Relaxed structures: Y2Cr2CSi2

In Y2Cr2CSi2, every Cr atom was replaced by V, Nb or Re. Each began in the structure of Y2Cr2CSi2, and the atoms and the lattice relaxed within its symmetry.

Y2Cr2CSi2 (C2/m), relaxed in PBEsol (Quantum ESPRESSO):
{"group": "C2/m", "cell": {"a": 10.478, "b": 3.683, "c": 6.906, "beta": 125.45}, "sites": [["C", "2a", 0, 0, 0], ["Cr", "4i", 0.2045, 0, 0.0738], ["Si", "4i", 0.1399, 0, 0.6771], ["Y", "4i", 0.0719, 0.5, 0.2934]]}

Y2V2CSi2 (C2/m), relaxed in PBEsol (Quantum ESPRESSO):
{"group": "C2/m", "cell": {"a": 10.774, "b": 3.738, "c": 7.016, "beta": 125.48}, "sites": [["C", "2a", 0, 0, 0], ["Si", "4i", 0.1355, 0, 0.6697], ["V", "4i", 0.2054, 0, 0.0784], ["Y", "4i", 0.0692, 0.5, 0.2897]]}

Y2Nb2CSi2 (C2/m), relaxed in PBEsol (Quantum ESPRESSO):
{"group": "C2/m", "cell": {"a": 11.413, "b": 3.8, "c": 7.16, "beta": 124.7}, "sites": [["C", "2a", 0, 0, 0], ["Nb", "4i", 0.2072, 0, 0.0905], ["Si", "4i", 0.1254, 0, 0.6542], ["Y", "4i", 0.0666, 0.5, 0.288]]}

Y2Re2CSi2 (C2/m), relaxed in r2SCAN (VASP):
{"group": "C2/m", "cell": {"a": 10.932, "b": 3.996, "c": 6.936, "beta": 127.73}, "sites": [["C", "2a", 0, 0, 0], ["Re", "4i", 0.2071, 0, 0.0928], ["Si", "4i", 0.1428, 0, 0.6854], ["Y", "4i", 0.072, 0.5, 0.2997]]}

Y2Re2CSi2 (C2/m), relaxed in PBEsol (Quantum ESPRESSO):
{"group": "C2/m", "cell": {"a": 10.812, "b": 3.943, "c": 6.868, "beta": 127.09}, "sites": [["C", "2a", 0, 0, 0], ["Re", "4i", 0.2076, 0, 0.0909], ["Si", "4i", 0.1411, 0, 0.679], ["Y", "4i", 0.0723, 0.5, 0.299]]}

Y2Nb2CSi2 (C2/m), held on the lattice of Y2Cr2CSi2, relaxed in r2SCAN (VASP):
{"group": "C2/m", "cell": {"a": 10.544, "b": 3.723, "c": 6.972, "beta": 125.58}, "sites": [["C", "2a", 0, 0, 0], ["Nb", "4i", 0.2136, 0, 0.0938], ["Si", "4i", 0.1276, 0, 0.6468], ["Y", "4i", 0.0725, 0.5, 0.2953]]}

Y2Nb2CSi2 (C2/m), held on the lattice of Y2Cr2CSi2, relaxed in PBEsol (Quantum ESPRESSO):
{"group": "C2/m", "cell": {"a": 10.477, "b": 3.683, "c": 6.906, "beta": 125.45}, "sites": [["C", "2a", 0, 0, 0], ["Nb", "4i", 0.2137, 0, 0.0933], ["Si", "4i", 0.128, 0, 0.6446], ["Y", "4i", 0.073, 0.5, 0.2953]]}
